Crystal record: Mg2AgAu3Cu10 (Cm)

Mg2AgAu3Cu10 was derived from MgPd2Zn5 (Immm) by replacing 75% of the Pd by Au in an ordered pattern, then replacing Pd by Ag, then replacing Zn by Cu.

Method
Our DFT code relaxed the cell in r2SCAN, with our DFT code's soft PAW datasets, plane waves to 500 eV, Gaussian smearing of 0.1 eV. A copy was also relaxed with the hybrid HSE06 (our DFT code) and the machine-learned potential PET-MAD-S 1.6.

Computing times, on virtual CPUs of a shared AMD EPYC server
Method | k-points | One run
r2SCAN (our DFT code) | 5×5×5 | 3.6 min on 1 CPU
r2SCAN (VASP) | 5×5×5 | not given
HSE06 (our DFT code) | 5×5×5 | 2.3 min on 8 CPUs
PET-MAD-S 1.6 | n/a | under 1 s on 1 CPU
One run is the wall time to compute the 16-atom cell from scratch, at fixed geometry with those k-points, plus any analysis of its bands, orbitals and charges, which differs between methods.

HSE06 tends to make a metal's bands too wide and its moments too large, so a GGA is often nearer to measurement. The density of states is a broadened average over interpolated bands, and can be 20% or more from the value at the Fermi level itself. A review of the runs doubts the density of states, formation energy and volume per atom from HSE06 (our DFT code), as this method may have relaxed the cell to another structure than the given one.

Structure
Monoclinic, Cm (No. 8), with a = 10.574 Å, b = 8.104 Å, c = 5.504 Å, β = 105.6°
Mg 2a (0.0013, 0, 0.000), 2a (0.0006, 0, 0.501)
Cu 2a (0.5011, 0, 0.502), 2a (0.4997, 0, 0.999), 4b (0.1198, 0.280, 0.808), 4b (0.1191, 0.280, 0.310), 4b (0.3802, 0.220, 0.190), 4b (0.3802, 0.221, 0.691)
Au 2a (0.7617, 0, 0.631), 2a (0.2397, 0, 0.370), 2a (0.2382, 0, 0.869)
Ag 2a (0.7592, 0, 0.130)

Stability
At 0 K, PET-MAD-S 1.6 finds no imaginary vibration in a supercell of 32 atoms.

Properties
Property | Method and value
Formation energy (eV/atom) | r2SCAN gives 0.004, HSE06 gives −0.031, PET-MAD-S 1.6 gives 0.002
Volume per atom (Å³) | r2SCAN gives 14.20, HSE06 gives 14.47, PET-MAD-S 1.6 gives 14.21
Bulk modulus (GPa) | PET-MAD-S 1.6 gives 110
Density of states within 0.4 eV of E_F (states/eV per atom) | r2SCAN gives 0.31, HSE06 gives 0.24

It has no band gap in r2SCAN. It has none in HSE06 either.